Relaxed structures: BaZrS3

In BaZrS3, every S atom was replaced by O, Se or Te. Each began in the structure of BaZrS3, and the atoms and the lattice relaxed within its symmetry.

BaZrS3 (Cmmm), relaxed in r2SCAN:
{"group": "Cmmm", "cell": {"a": 6.938, "b": 14.74, "c": 5.0}, "sites": [["Ba", "4i", 0, 0.151, 0], ["S", "4f", 0.25, 0.25, 0.5], ["S", "4h", 0.2389, 0, 0.5], ["S", "4i", 0, 0.3667, 0], ["Zr", "4j", 0, 0.3789, 0.5]]}

BaZrS3 (Cmmm), relaxed in r2SCAN+D3(BJ):
{"group": "Cmmm", "cell": {"a": 6.891, "b": 14.653, "c": 4.977}, "sites": [["Ba", "4i", 0, 0.15, 0], ["S", "4f", 0.25, 0.25, 0.5], ["S", "4h", 0.2362, 0, 0.5], ["S", "4i", 0, 0.3672, 0], ["Zr", "4j", 0, 0.379, 0.5]]}

BaZrO3 (Cmmm), relaxed in r2SCAN:
{"group": "Cmmm", "cell": {"a": 5.937, "b": 12.433, "c": 4.135}, "sites": [["Ba", "4i", 0, 0.1412, 0], ["O", "4f", 0.25, 0.25, 0.5], ["O", "4h", 0.2358, 0.5, 0.5], ["O", "4i", 0, 0.3543, 0], ["Zr", "4j", 0, 0.3735, 0.5]]}

BaZrO3 (Cmmm), relaxed in PBEsol:
{"group": "Cmmm", "cell": {"a": 5.884, "b": 12.365, "c": 4.113}, "sites": [["Ba", "4i", 0, 0.1419, 0], ["O", "4f", 0.25, 0.25, 0.5], ["O", "4h", 0.2377, 0.5, 0.5], ["O", "4i", 0, 0.3534, 0], ["Zr", "4j", 0, 0.3738, 0.5]]}

BaZrO3 (Cmmm), relaxed in r2SCAN+D3(BJ):
{"group": "Cmmm", "cell": {"a": 5.91, "b": 12.396, "c": 4.124}, "sites": [["Ba", "4i", 0, 0.1407, 0], ["O", "4f", 0.25, 0.25, 0.5], ["O", "4h", 0.2374, 0.5, 0.5], ["O", "4i", 0, 0.3545, 0], ["Zr", "4j", 0, 0.3735, 0.5]]}

BaZrO3 (Cmmm), relaxed in HSE06:
{"group": "Cmmm", "cell": {"a": 5.934, "b": 12.403, "c": 4.124}, "sites": [["Ba", "4i", 0, 0.1421, 0], ["O", "4f", 0.25, 0.25, 0.5], ["O", "4h", 0.2336, 0.5, 0.5], ["O", "4i", 0, 0.3538, 0], ["Zr", "4j", 0, 0.3735, 0.5]]}

BaZrSe3 (Cmmm), unstable to distortion according to a learned potential, relaxed in r2SCAN:
{"group": "Cmmm", "cell": {"a": 7.246, "b": 15.369, "c": 5.227}, "sites": [["Ba", "4i", 0, 0.1539, 0], ["Se", "4f", 0.25, 0.25, 0.5], ["Se", "4h", 0.2346, 0, 0.5], ["Se", "4i", 0, 0.3695, 0], ["Zr", "4j", 0, 0.38, 0.5]]}

BaZrSe3 (Cmmm), unstable to distortion according to a learned potential, relaxed in PBEsol:
{"group": "Cmmm", "cell": {"a": 7.11, "b": 15.161, "c": 5.173}, "sites": [["Ba", "4i", 0, 0.1545, 0], ["Se", "4f", 0.25, 0.25, 0.5], ["Se", "4h", 0.2285, 0, 0.5], ["Se", "4i", 0, 0.371, 0], ["Zr", "4j", 0, 0.3807, 0.5]]}

BaZrSe3 (Cmmm), unstable to distortion according to a learned potential, relaxed in r2SCAN+D3(BJ):
{"group": "Cmmm", "cell": {"a": 7.194, "b": 15.259, "c": 5.2}, "sites": [["Ba", "4i", 0, 0.1525, 0], ["Se", "4f", 0.25, 0.25, 0.5], ["Se", "4h", 0.2317, 0, 0.5], ["Se", "4i", 0, 0.37, 0], ["Zr", "4j", 0, 0.3801, 0.5]]}

BaZrSe3 (Cmmm), unstable to distortion according to a learned potential, relaxed in HSE06:
{"group": "Cmmm", "cell": {"a": 7.225, "b": 15.335, "c": 5.217}, "sites": [["Ba", "4i", 0, 0.1551, 0], ["Se", "4f", 0.25, 0.25, 0.5], ["Se", "4h", 0.2352, 0, 0.5], ["Se", "4i", 0, 0.3693, 0], ["Zr", "4j", 0, 0.3802, 0.5]]}

BaZrTe3 (Cmmm), unstable to distortion according to a learned potential, relaxed in PBEsol:
{"group": "Cmmm", "cell": {"a": 7.62, "b": 16.196, "c": 5.56}, "sites": [["Ba", "4i", 0, 0.1589, 0], ["Te", "4f", 0.25, 0.25, 0.5], ["Te", "4h", 0.2222, 0, 0.5], ["Te", "4i", 0, 0.3768, 0], ["Zr", "4j", 0, 0.3826, 0.5]]}

BaZrTe3 (Cmmm), unstable to distortion according to a learned potential, relaxed in r2SCAN+D3(BJ):
{"group": "Cmmm", "cell": {"a": 7.766, "b": 16.347, "c": 5.601}, "sites": [["Ba", "4i", 0, 0.157, 0], ["Te", "4f", 0.25, 0.25, 0.5], ["Te", "4h", 0.2271, 0, 0.5], ["Te", "4i", 0, 0.3743, 0], ["Zr", "4j", 0, 0.3817, 0.5]]}

BaZrTe3 (Cmmm), unstable to distortion according to a learned potential, relaxed in HSE06:
{"group": "Cmmm", "cell": {"a": 7.798, "b": 16.429, "c": 5.615}, "sites": [["Ba", "4i", 0, 0.1602, 0], ["Te", "4f", 0.25, 0.25, 0.5], ["Te", "4h", 0.231, 0, 0.5], ["Te", "4i", 0, 0.3739, 0], ["Zr", "4j", 0, 0.3817, 0.5]]}

BaZrSe3 (Cmmm), held on the lattice of BaZrS3, relaxed in r2SCAN:
{"group": "Cmmm", "cell": {"a": 6.939, "b": 14.742, "c": 4.999}, "sites": [["Ba", "4i", 0, 0.1472, 0], ["Se", "4f", 0.25, 0.25, 0.5], ["Se", "4h", 0.2185, 0, 0.5], ["Se", "4i", 0, 0.3737, 0], ["Zr", "4j", 0, 0.3812, 0.5]]}

BaZrSe3 (Cmmm), held on the lattice of BaZrS3, relaxed in PBEsol:
{"group": "Cmmm", "cell": {"a": 6.813, "b": 14.566, "c": 4.948}, "sites": [["Ba", "4i", 0, 0.1483, 0], ["Se", "4f", 0.25, 0.25, 0.5], ["Se", "4h", 0.2122, 0, 0.5], ["Se", "4i", 0, 0.3755, 0], ["Zr", "4j", 0, 0.3825, 0.5]]}

BaZrSe3 (Cmmm), held on the lattice of BaZrS3, relaxed in r2SCAN+D3(BJ):
{"group": "Cmmm", "cell": {"a": 6.892, "b": 14.655, "c": 4.977}, "sites": [["Ba", "4i", 0, 0.1467, 0], ["Se", "4f", 0.25, 0.25, 0.5], ["Se", "4h", 0.2165, 0, 0.5], ["Se", "4i", 0, 0.3742, 0], ["Zr", "4j", 0, 0.3815, 0.5]]}

BaZrSe3 (Cmmm), held on the lattice of BaZrS3, relaxed in HSE06:
{"group": "Cmmm", "cell": {"a": 6.92, "b": 14.702, "c": 4.988}, "sites": [["Ba", "4i", 0, 0.1479, 0], ["Se", "4f", 0.25, 0.25, 0.5], ["Se", "4h", 0.2185, 0, 0.5], ["Se", "4i", 0, 0.3738, 0], ["Zr", "4j", 0, 0.3813, 0.5]]}
